Relaxed structures: CoGe

In CoGe, one Co atom in 16 was replaced by Fe, Pd or Pt. All runs used one cell of 32 atoms, in which the atoms and the lattice relaxed.

Pd substituting for Co in CoGe (P213), 1 in 16, relaxed in PBE (GPAW):
{"group": "R3", "cell": {"a": 13.186, "c": 8.096}, "sites": [["Co", "9b", 0.0072, 0.1301, 0.1289], ["Co", "9b", 0.0073, 0.6284, 0.129], ["Co", "9b", 0.0384, 0.2117, 0.4596], ["Co", "9b", 0.1666, 0.3334, 0.9489], ["Co", "9b", 0.1725, 0.4613, 0.4653], ["Ge", "3a", 0, 0, 0.9191], ["Ge", "9b", 0.0518, 0.3572, 0.698], ["Ge", "9b", 0.06, 0.8539, 0.6981], ["Ge", "9b", 0.1394, 0.1167, 0.3553], ["Ge", "9b", 0.1432, 0.6949, 0.6949], ["Ge", "9b", 0.1684, 0.3367, 0.245], ["Pd", "3a", 0, 0, 0.6124]]}

Pt substituting for Co in CoGe (P213), 1 in 16, relaxed in PBE (GPAW):
{"group": "R3", "cell": {"a": 13.203, "c": 8.097}, "sites": [["Co", "9b", 0.0071, 0.1302, 0.1295], ["Co", "9b", 0.0075, 0.6284, 0.1288], ["Co", "9b", 0.0377, 0.2113, 0.4591], ["Co", "9b", 0.1663, 0.833, 0.9489], ["Co", "9b", 0.1711, 0.4603, 0.4652], ["Ge", "3a", 0, 0, 0.9224], ["Ge", "9b", 0.0516, 0.3576, 0.698], ["Ge", "9b", 0.0612, 0.8533, 0.697], ["Ge", "9b", 0.1396, 0.1172, 0.355], ["Ge", "9b", 0.1434, 0.6948, 0.6941], ["Ge", "9b", 0.1682, 0.3364, 0.245], ["Pt", "3a", 0, 0, 0.6157]]}
